Relaxed structures: LaScTa2S8

In LaScTa2S8, every Sc atom was replaced by Al, Y or Lu. Each began in the structure of LaScTa2S8, and the atoms and the lattice relaxed within its symmetry.

LaLuTa2S8 (Cm), held on the lattice of LaScTa2S8, relaxed in PBE:
{"group": "Cm", "cell": {"a": 18.159, "b": 4.835, "c": 6.751, "beta": 95.42}, "sites": [["La", "2a", 0.1854, 0, 0.8682], ["Lu", "2a", 0.2895, 0.5, 0.4215], ["S", "2a", 0.03, 0.5, 0.9194], ["S", "2a", 0.1033, 0, 0.2264], ["S", "2a", 0.1632, 0.5, 0.5888], ["S", "2a", 0.2117, 0.5, 0.0867], ["S", "2a", 0.2888, 0, 0.5496], ["S", "2a", 0.3477, 0, 0.0498], ["S", "2a", 0.4078, 0.5, 0.6863], ["S", "2a", 0.4799, 0, 0.4205], ["Ta", "2a", 0.0843, 0.5, 0.2751], ["Ta", "2a", 0.4084, 0, 0.7746]]}
